Relaxed structures: Ti2TaMoSi4

Biaxial strain was applied to Ti2TaMoSi4 in the (001) plane. Positive strain is tensile. Indices refer to the conventional cell of the ordered crystal (Pmm2). The atoms and the rest of the lattice relaxed, so that the only stress is the imposed one.

Ti2TaMoSi4 (Pmm2), relaxed in PBE (VASP):
{"group": "Pmm2", "cell": {"a": 3.029, "b": 8.135, "c": 4.913}, "sites": [["Mo", "1b", 0, 0.5, 0.973], ["Si", "2g", 0, 0.2525, 0.6244], ["Si", "2h", 0.5, 0.2585, 0.1302], ["Ta", "1a", 0, 0, 0.9732], ["Ti", "1c", 0.5, 0, 0.473], ["Ti", "1d", 0.5, 0.5, 0.4775]]}

Ti2TaMoSi4 (Pmm2), relaxed in PBEsol (SIESTA):
{"group": "Pmm2", "cell": {"a": 3.007, "b": 8.116, "c": 4.846}, "sites": [["Mo", "1b", 0, 0.5, 0.974], ["Si", "2g", 0, 0.2521, 0.623], ["Si", "2h", 0.5, 0.2577, 0.1296], ["Ta", "1a", 0, 0, 0.9739], ["Ti", "1c", 0.5, 0, 0.474], ["Ti", "1d", 0.5, 0.5, 0.4789]]}

Ti2TaMoSi4 (Pmm2), -1.5% biaxial strain in the (001) plane, relaxed in PBE (VASP):
{"group": "Pmm2", "cell": {"a": 2.986, "b": 8.012, "c": 4.999}, "sites": [["Mo", "1b", 0, 0.5, 0.9711], ["Si", "2g", 0, 0.2527, 0.627], ["Si", "2h", 0.5, 0.2587, 0.1326], ["Ta", "1a", 0, 0, 0.9703], ["Ti", "1c", 0.5, 0, 0.4704], ["Ti", "1d", 0.5, 0.5, 0.4751]]}

Ti2TaMoSi4 (Pmm2), -1.5% biaxial strain in the (001) plane, relaxed in PBEsol (SIESTA):
{"group": "Pmm2", "cell": {"a": 2.963, "b": 7.994, "c": 4.941}, "sites": [["Mo", "1b", 0, 0.5, 0.9714], ["Si", "2g", 0, 0.2523, 0.626], ["Si", "2h", 0.5, 0.2578, 0.1327], ["Ta", "1a", 0, 0, 0.9706], ["Ti", "1c", 0.5, 0, 0.471], ["Ti", "1d", 0.5, 0.5, 0.4756]]}

Ti2TaMoSi4 (Pmm2), -0.75% biaxial strain in the (001) plane, relaxed in PBE (VASP):
{"group": "Pmm2", "cell": {"a": 3.009, "b": 8.073, "c": 4.95}, "sites": [["Mo", "1b", 0, 0.5, 0.9722], ["Si", "2g", 0, 0.2525, 0.6255], ["Si", "2h", 0.5, 0.2586, 0.1313], ["Ta", "1a", 0, 0, 0.9719], ["Ti", "1c", 0.5, 0, 0.4719], ["Ti", "1d", 0.5, 0.5, 0.4765]]}

Ti2TaMoSi4 (Pmm2), -0.75% biaxial strain in the (001) plane, relaxed in PBEsol (SIESTA):
{"group": "Pmm2", "cell": {"a": 2.986, "b": 8.054, "c": 4.891}, "sites": [["Mo", "1b", 0, 0.5, 0.9728], ["Si", "2g", 0, 0.2522, 0.6244], ["Si", "2h", 0.5, 0.2578, 0.1311], ["Ta", "1a", 0, 0, 0.9724], ["Ti", "1c", 0.5, 0, 0.4725], ["Ti", "1d", 0.5, 0.5, 0.4774]]}

Ti2TaMoSi4 (Pmm2), +0.75% biaxial strain in the (001) plane, relaxed in PBE (VASP):
{"group": "Pmm2", "cell": {"a": 3.054, "b": 8.195, "c": 4.872}, "sites": [["Mo", "1b", 0, 0.5, 0.974], ["Si", "2g", 0, 0.2524, 0.6233], ["Si", "2h", 0.5, 0.2585, 0.1291], ["Ta", "1a", 0, 0, 0.9744], ["Ti", "1c", 0.5, 0, 0.4741], ["Ti", "1d", 0.5, 0.5, 0.4787]]}

Ti2TaMoSi4 (Pmm2), +0.75% biaxial strain in the (001) plane, relaxed in PBEsol (SIESTA):
{"group": "Pmm2", "cell": {"a": 3.031, "b": 8.176, "c": 4.8}, "sites": [["Mo", "1b", 0, 0.5, 0.9754], ["Si", "2g", 0, 0.2519, 0.6214], ["Si", "2h", 0.5, 0.2575, 0.1281], ["Ta", "1a", 0, 0, 0.9756], ["Ti", "1c", 0.5, 0, 0.4755], ["Ti", "1d", 0.5, 0.5, 0.4805]]}

Ti2TaMoSi4 (Pmm2), +1.5% biaxial strain in the (001) plane, relaxed in PBE (VASP):
{"group": "Pmm2", "cell": {"a": 3.077, "b": 8.256, "c": 4.832}, "sites": [["Mo", "1b", 0, 0.5, 0.9751], ["Si", "2g", 0, 0.2522, 0.6222], ["Si", "2h", 0.5, 0.2582, 0.1281], ["Ta", "1a", 0, 0, 0.9755], ["Ti", "1c", 0.5, 0, 0.475], ["Ti", "1d", 0.5, 0.5, 0.4798]]}

Ti2TaMoSi4 (Pmm2), +1.5% biaxial strain in the (001) plane, relaxed in r2SCAN (VASP):
{"group": "Pmm2", "cell": {"a": 3.072, "b": 8.222, "c": 4.791}, "sites": [["Mo", "1b", 0, 0.5, 0.9763], ["Si", "2g", 0, 0.2518, 0.6211], ["Si", "2h", 0.5, 0.2581, 0.1269], ["Ta", "1a", 0, 0, 0.9764], ["Ti", "1c", 0.5, 0, 0.476], ["Ti", "1d", 0.5, 0.5, 0.4814]]}

Ti2TaMoSi4 (Pmm2), +1.5% biaxial strain in the (001) plane, relaxed in PBEsol (SIESTA):
{"group": "Pmm2", "cell": {"a": 3.053, "b": 8.237, "c": 4.755}, "sites": [["Mo", "1b", 0, 0.5, 0.9768], ["Si", "2g", 0, 0.2517, 0.62], ["Si", "2h", 0.5, 0.2573, 0.1265], ["Ta", "1a", 0, 0, 0.9772], ["Ti", "1c", 0.5, 0, 0.477], ["Ti", "1d", 0.5, 0.5, 0.482]]}

Ti2TaMoSi4 (Pmm2), +1.5% biaxial strain in the (001) plane, other dimensions held, relaxed in PBE (VASP):
{"group": "Pmm2", "cell": {"a": 3.077, "b": 8.256, "c": 4.908}, "sites": [["Mo", "1b", 0, 0.5, 0.9737], ["Si", "2g", 0, 0.2526, 0.6249], ["Si", "2h", 0.5, 0.2587, 0.1286], ["Ta", "1a", 0, 0, 0.9738], ["Ti", "1c", 0.5, 0, 0.4734], ["Ti", "1d", 0.5, 0.5, 0.478]]}

Ti2TaMoSi4 (Pmm2), +1.5% biaxial strain in the (001) plane, other dimensions held, relaxed in PBEsol (SIESTA):
{"group": "Pmm2", "cell": {"a": 3.053, "b": 8.237, "c": 4.845}, "sites": [["Mo", "1b", 0, 0.5, 0.9747], ["Si", "2g", 0, 0.252, 0.6233], ["Si", "2h", 0.5, 0.2578, 0.1279], ["Ta", "1a", 0, 0, 0.9747], ["Ti", "1c", 0.5, 0, 0.4745], ["Ti", "1d", 0.5, 0.5, 0.4795]]}
